Relaxed structures: PtSn2

Films of PtSn2 with (110) faces were cut to different thicknesses. Each has the bulk's composition, and bare surfaces. The in-plane lattice was held at the bulk's, and all atoms relaxed.

The (110) surface of PtSn2 (Fm-3m), 4.6 Å film, relaxed in r2SCAN:
6
Lattice="4.585 0 0 0 6.4842 0 0 0 15.2832" pbc="T T F"
Sn 0 1.657 6.424
Sn 0 4.827 6.424
Pt 2.292 3.242 6.734
Pt 0 0 8.55
Sn 2.292 1.585 8.859
Sn 2.292 4.899 8.859

The (110) surface of PtSn2 (Fm-3m), 4.6 Å film, relaxed in PBEsol:
6
Lattice="4.5663 0 0 0 6.4577 0 0 0 15.2832" pbc="T T F"
Sn 0 1.653 6.43
Sn 0 4.805 6.43
Pt 2.283 3.229 6.727
Pt 0 0 8.556
Sn 2.283 1.576 8.853
Sn 2.283 4.882 8.853

The (110) surface of PtSn2 (Fm-3m), 4.6 Å film, relaxed in r2SCAN+SOC:
6
Lattice="4.5782 0 0 0 6.4745 0 0 0 15.2832" pbc="T T F"
Sn 0 1.653 6.425
Sn 0 4.821 6.425
Pt 2.289 3.237 6.73
Pt 0 0 8.553
Sn 2.289 1.584 8.859
Sn 2.289 4.89 8.859

The (110) surface of PtSn2 (Fm-3m), 6.8 Å film, relaxed in r2SCAN:
9
Lattice="4.585 0 0 0 6.4842 0 0 0 17.5663" pbc="T T F"
Sn 0 1.655 6.417
Sn 0 4.829 6.417
Pt 2.292 3.242 6.731
Pt 0 0 8.783
Sn 2.292 1.553 8.783
Sn 2.292 4.931 8.783
Pt 2.292 3.242 10.836
Sn 0 1.655 11.149
Sn 0 4.829 11.149

The (110) surface of PtSn2 (Fm-3m), 6.8 Å film, relaxed in PBEsol:
9
Lattice="4.5663 0 0 0 6.4577 0 0 0 17.5663" pbc="T T F"
Sn 0 1.646 6.431
Sn 0 4.812 6.431
Pt 2.283 3.229 6.723
Pt 0 0 8.783
Sn 2.283 1.553 8.783
Sn 2.283 4.905 8.783
Pt 2.283 3.229 10.843
Sn 0 1.646 11.136
Sn 0 4.812 11.136

The (110) surface of PtSn2 (Fm-3m), 6.8 Å film, relaxed in r2SCAN+SOC:
9
Lattice="4.5782 0 0 0 6.4745 0 0 0 17.5663" pbc="T T F"
Sn 0 1.666 6.433
Sn 0 4.809 6.433
Pt 2.289 3.237 6.726
Pt 0 0 8.783
Sn 2.289 1.558 8.783
Sn 2.289 4.917 8.783
Pt 2.289 3.237 10.84
Sn 0 1.666 11.133
Sn 0 4.809 11.133

The (110) surface of PtSn2 (Fm-3m), 9.1 Å film, relaxed in r2SCAN:
12
Lattice="4.585 0 0 0 6.4842 0 0 0 19.8495" pbc="T T F"
Sn 0 1.609 6.417
Sn 0 4.875 6.417
Pt 2.292 3.242 6.718
Sn 2.292 1.574 8.77
Sn 2.292 4.91 8.77
Pt 0 0 8.882
Pt 2.292 3.242 10.968
Sn 0 1.668 11.079
Sn 0 4.816 11.079
Pt 0 0 13.131
Sn 2.292 1.633 13.432
Sn 2.292 4.851 13.432

The (110) surface of PtSn2 (Fm-3m), 9.1 Å film, relaxed in PBEsol:
12
Lattice="4.5663 0 0 0 6.4577 0 0 0 19.8495" pbc="T T F"
Sn 0 1.61 6.439
Sn 0 4.848 6.439
Pt 2.283 3.229 6.719
Sn 2.283 1.57 8.779
Sn 2.283 4.887 8.779
Pt 0 0 8.874
Pt 2.283 3.229 10.976
Sn 0 1.658 11.071
Sn 0 4.799 11.071
Pt 0 0 13.131
Sn 2.283 1.619 13.411
Sn 2.283 4.838 13.411

The (110) surface of PtSn2 (Fm-3m), 9.1 Å film, relaxed in r2SCAN+SOC:
12
Lattice="4.5782 0 0 0 6.4745 0 0 0 19.8495" pbc="T T F"
Sn 0 1.609 6.419
Sn 0 4.866 6.419
Pt 2.289 3.237 6.719
Sn 2.289 1.572 8.772
Sn 2.289 4.902 8.772
Pt 0 0 8.877
Pt 2.289 3.237 10.972
Sn 0 1.665 11.077
Sn 0 4.81 11.077
Pt 0 0 13.131
Sn 2.289 1.628 13.43
Sn 2.289 4.846 13.43

The (110) surface of PtSn2 (Fm-3m), 11.4 Å film, relaxed in r2SCAN:
15
Lattice="4.585 0 0 0 6.4842 0 0 0 22.1326" pbc="T T F"
Sn 0 1.59 6.406
Sn 0 4.894 6.406
Pt 2.292 3.242 6.733
Pt 0 0 8.836
Sn 2.292 1.582 8.786
Sn 2.292 4.902 8.786
Sn 0 1.628 11.066
Pt 2.292 3.242 11.066
Sn 0 4.856 11.066
Pt 0 0 13.296
Sn 2.292 1.582 13.347
Sn 2.292 4.902 13.347
Pt 2.292 3.242 15.4
Sn 0 1.59 15.726
Sn 0 4.894 15.726

The (110) surface of PtSn2 (Fm-3m), 11.4 Å film, relaxed in PBEsol:
15
Lattice="4.5663 0 0 0 6.4577 0 0 0 22.1326" pbc="T T F"
Sn 0 1.594 6.429
Sn 0 4.863 6.429
Pt 2.283 3.229 6.734
Pt 0 0 8.841
Sn 2.283 1.58 8.797
Sn 2.283 4.878 8.797
Sn 0 1.623 11.066
Pt 2.283 3.229 11.066
Sn 0 4.835 11.066
Pt 0 0 13.291
Sn 2.283 1.58 13.336
Sn 2.283 4.878 13.336
Pt 2.283 3.229 15.398
Sn 0 1.594 15.703
Sn 0 4.863 15.703

The (110) surface of PtSn2 (Fm-3m), 11.4 Å film, relaxed in r2SCAN+SOC:
15
Lattice="4.5782 0 0 0 6.4745 0 0 0 22.1326" pbc="T T F"
Sn 0 1.598 6.406
Sn 0 4.876 6.406
Pt 2.289 3.237 6.729
Pt 0 0 8.838
Sn 2.289 1.581 8.785
Sn 2.289 4.893 8.785
Sn 0 1.626 11.066
Pt 2.289 3.237 11.066
Sn 0 4.848 11.066
Pt 0 0 13.294
Sn 2.289 1.581 13.348
Sn 2.289 4.893 13.348
Pt 2.289 3.237 15.403
Sn 0 1.598 15.727
Sn 0 4.876 15.727
